Relaxed structures: LaGaAl

In LaGaAl, every Ga atom was replaced by Si, Ge or In. Each began in the structure of LaGaAl, and the atoms and the lattice relaxed within its symmetry.

LaGaAl (P63/mmc), relaxed in optPBE-vdW (VASP):
{"group": "P6_3/mmc", "cell": {"a": 4.381, "c": 8.994}, "sites": [["Al", "2d", "1/3", "2/3", 0.75], ["Ga", "2c", "1/3", "2/3", 0.25], ["La", "2a", 0, 0, 0]]}

LaGaAl (P63/mmc), relaxed in rVV10 (VASP):
{"group": "P6_3/mmc", "cell": {"a": 4.39, "c": 8.983}, "sites": [["Al", "2d", "1/3", "2/3", 0.75], ["Ga", "2c", "1/3", "2/3", 0.25], ["La", "2a", 0, 0, 0]]}

LaGaAl (P63/mmc), relaxed in vdW-DF-cx (SIESTA):
{"group": "P6_3/mmc", "cell": {"a": 4.369, "c": 8.773}, "sites": [["Al", "2d", "1/3", "2/3", 0.75], ["Ga", "2c", "1/3", "2/3", 0.25], ["La", "2a", 0, 0, 0]]}

LaSiAl (P63/mmc), relaxed in PBEsol (our DFT code):
{"group": "P6_3/mmc", "cell": {"a": 4.224, "c": 8.644}, "sites": [["Al", "2d", "1/3", "2/3", 0.75], ["La", "2a", 0, 0, 0], ["Si", "2c", "1/3", "2/3", 0.25]]}

LaSiAl (P63/mmc), relaxed in optPBE-vdW (VASP):
{"group": "P6_3/mmc", "cell": {"a": 4.248, "c": 8.925}, "sites": [["Al", "2d", "1/3", "2/3", 0.75], ["La", "2a", 0, 0, 0], ["Si", "2c", "1/3", "2/3", 0.25]]}

LaSiAl (P63/mmc), relaxed in rVV10 (VASP):
{"group": "P6_3/mmc", "cell": {"a": 4.249, "c": 8.935}, "sites": [["Al", "2d", "1/3", "2/3", 0.75], ["La", "2a", 0, 0, 0], ["Si", "2c", "1/3", "2/3", 0.25]]}

LaSiAl (P63/mmc), relaxed in r2SCAN (our DFT code):
{"group": "P6_3/mmc", "cell": {"a": 4.231, "c": 8.945}, "sites": [["Al", "2d", "1/3", "2/3", 0.75], ["La", "2a", 0, 0, 0], ["Si", "2c", "1/3", "2/3", 0.25]]}

LaSiAl (P63/mmc), relaxed in HSE06 (our DFT code):
{"group": "P6_3/mmc", "cell": {"a": 4.227, "c": 8.826}, "sites": [["Al", "2d", "1/3", "2/3", 0.75], ["La", "2a", 0, 0, 0], ["Si", "2c", "1/3", "2/3", 0.25]]}

LaSiAl (P63/mmc), relaxed in vdW-DF-cx (SIESTA):
{"group": "P6_3/mmc", "cell": {"a": 4.25, "c": 8.676}, "sites": [["Al", "2d", "1/3", "2/3", 0.75], ["La", "2a", 0, 0, 0], ["Si", "2c", "1/3", "2/3", 0.25]]}

LaGeAl (P63/mmc), relaxed in PBEsol (our DFT code):
{"group": "P6_3/mmc", "cell": {"a": 4.272, "c": 8.672}, "sites": [["Al", "2d", "1/3", "2/3", 0.75], ["Ge", "2c", "1/3", "2/3", 0.25], ["La", "2a", 0, 0, 0]]}

LaGeAl (P63/mmc), relaxed in optPBE-vdW (VASP):
{"group": "P6_3/mmc", "cell": {"a": 4.313, "c": 8.932}, "sites": [["Al", "2d", "1/3", "2/3", 0.75], ["Ge", "2c", "1/3", "2/3", 0.25], ["La", "2a", 0, 0, 0]]}

LaGeAl (P63/mmc), relaxed in rVV10 (VASP):
{"group": "P6_3/mmc", "cell": {"a": 4.333, "c": 8.922}, "sites": [["Al", "2d", "1/3", "2/3", 0.75], ["Ge", "2c", "1/3", "2/3", 0.25], ["La", "2a", 0, 0, 0]]}

LaGeAl (P63/mmc), relaxed in vdW-DF-cx (SIESTA):
{"group": "P6_3/mmc", "cell": {"a": 4.304, "c": 8.706}, "sites": [["Al", "2d", "1/3", "2/3", 0.75], ["Ge", "2c", "1/3", "2/3", 0.25], ["La", "2a", 0, 0, 0]]}

LaInAl (P63/mmc), relaxed in optPBE-vdW (VASP):
{"group": "P6_3/mmc", "cell": {"a": 4.843, "c": 7.848}, "sites": [["Al", "2d", "1/3", "2/3", 0.75], ["In", "2c", "1/3", "2/3", 0.25], ["La", "2a", 0, 0, 0]]}

LaInAl (P63/mmc), relaxed in rVV10 (VASP):
{"group": "P6_3/mmc", "cell": {"a": 4.868, "c": 7.775}, "sites": [["Al", "2d", "1/3", "2/3", 0.75], ["In", "2c", "1/3", "2/3", 0.25], ["La", "2a", 0, 0, 0]]}

LaInAl (P63/mmc), relaxed in HSE06 (our DFT code) (doubtful: it relaxed to a cell whose proportions differ from the given one's by over 8%):
{"group": "P6_3/mmc", "cell": {"a": 4.723, "c": 8.225}, "sites": [["Al", "2d", "1/3", "2/3", 0.75], ["In", "2c", "1/3", "2/3", 0.25], ["La", "2a", 0, 0, 0]]}

LaInAl (P63/mmc), relaxed in vdW-DF-cx (SIESTA):
{"group": "P6_3/mmc", "cell": {"a": 4.821, "c": 7.651}, "sites": [["Al", "2d", "1/3", "2/3", 0.75], ["In", "2c", "1/3", "2/3", 0.25], ["La", "2a", 0, 0, 0]]}

LaSiAl (P63/mmc), held on the lattice of LaGaAl, relaxed in PBEsol (our DFT code):
{"group": "P6_3/mmc", "cell": {"a": 4.338, "c": 8.758}, "sites": [["Al", "2d", "1/3", "2/3", 0.75], ["La", "2a", 0, 0, 0], ["Si", "2c", "1/3", "2/3", 0.25]]}

LaSiAl (P63/mmc), held on the lattice of LaGaAl, relaxed in optPBE-vdW (VASP):
{"group": "P6_3/mmc", "cell": {"a": 4.381, "c": 8.994}, "sites": [["Al", "2d", "1/3", "2/3", 0.75], ["La", "2a", 0, 0, 0], ["Si", "2c", "1/3", "2/3", 0.25]]}

LaSiAl (P63/mmc), held on the lattice of LaGaAl, relaxed in rVV10 (VASP):
{"group": "P6_3/mmc", "cell": {"a": 4.39, "c": 8.983}, "sites": [["Al", "2d", "1/3", "2/3", 0.75], ["La", "2a", 0, 0, 0], ["Si", "2c", "1/3", "2/3", 0.25]]}

LaSiAl (P63/mmc), held on the lattice of LaGaAl, relaxed in r2SCAN (our DFT code):
{"group": "P6_3/mmc", "cell": {"a": 4.355, "c": 9.034}, "sites": [["Al", "2d", "1/3", "2/3", 0.75], ["La", "2a", 0, 0, 0], ["Si", "2c", "1/3", "2/3", 0.25]]}

LaSiAl (P63/mmc), held on the lattice of LaGaAl, relaxed in HSE06 (our DFT code):
{"group": "P6_3/mmc", "cell": {"a": 4.362, "c": 8.978}, "sites": [["Al", "2d", "1/3", "2/3", 0.75], ["La", "2a", 0, 0, 0], ["Si", "2c", "1/3", "2/3", 0.25]]}

LaSiAl (P63/mmc), held on the lattice of LaGaAl, relaxed in vdW-DF-cx (SIESTA):
{"group": "P6_3/mmc", "cell": {"a": 4.369, "c": 8.773}, "sites": [["Al", "2d", "1/3", "2/3", 0.75], ["La", "2a", 0, 0, 0], ["Si", "2c", "1/3", "2/3", 0.25]]}
